Orthorhombic In4NP2As from first principles

The starting structure is that of InP (F-43m), with 1/4 of the P replaced by As and 1/4 of the P replaced by N in one ordered arrangement.

How was it computed?
The geometry is from r2SCAN (our DFT code, 500 eV cutoff) under symmetry constraints. Values from the hybrid HSE06 (our DFT code) and PBEsol (our DFT code) follow a separate relaxation.

Computing times, on virtual CPUs of a shared Intel Xeon server
Method | k-points | One run
r2SCAN (our DFT code) | 9×4×6 | 3.8 min on 1 CPU
r2SCAN (VASP) | 9×4×6 | not given
PBEsol (our DFT code) | 9×4×6 | 2.6 min on 1 CPU
rSCAN (VASP) | 9×4×6 | not given
OFR2 (VASP) | 9×4×6 | not given
HSE06 (our DFT code) | 9×4×6 | 2.4 min on 6 CPUs
HSE03 (our DFT code) | 9×4×6 | 2.4 min on 6 CPUs
One run is the wall time to compute the 8-atom cell from scratch, at fixed geometry with those k-points, plus any analysis of its bands, orbitals and charges, which differs between methods.

The formation energy's elemental references include orthorhombic P. The hardness isn't simulated, but is estimated as 0.151 times the shear modulus, by Teter's empirical rule. In tests on known covalent crystals, that was typically within 20% of the measured hardness, and at times 50% off. It leaves out the hardening of real samples by alloying, dopants and other defects. HSE06 tends to make a metal's bands too wide and its moments too large, so a GGA is often nearer to measurement.

Where are the atoms?
The crystal is orthorhombic (Pmm2). Its primitive cell in POSCAR format:
In4NP2As
1.0
4.0406 0 0
0 8.1814 0
0 0 5.6583
N P As In
1 2 1 4
Direct
0 0.5 0.2467
0.5 0.2706 0.7476
0.5 0.7294 0.7476
0 0 0.2473
0 0.7163 0.0178
0 0.2837 0.0178
0.5 0.5 0.4404
0.5 0 0.5348

What is known of its stability?
At 0 K, r2SCAN finds no imaginary vibration at the zone centre.

What does the calculation predict?
Property | r2SCAN | HSE06 | PBEsol
Formation energy (eV/atom) | −0.218 | −0.140 | −0.071
Volume per atom (Å³) | 23.38 | 23.28 | 23.08
Bulk modulus (GPa) | n/a | 76 | 73
Vickers hardness estimate (GPa) | n/a | 5.5 | 4.8

It has no band gap in r2SCAN, and the states at the Fermi level are mainly As p and P p. It has none in HSE06 or HSE03 either. The tight-binding model GFN1-xTB has no result, as it failed a test of convergence.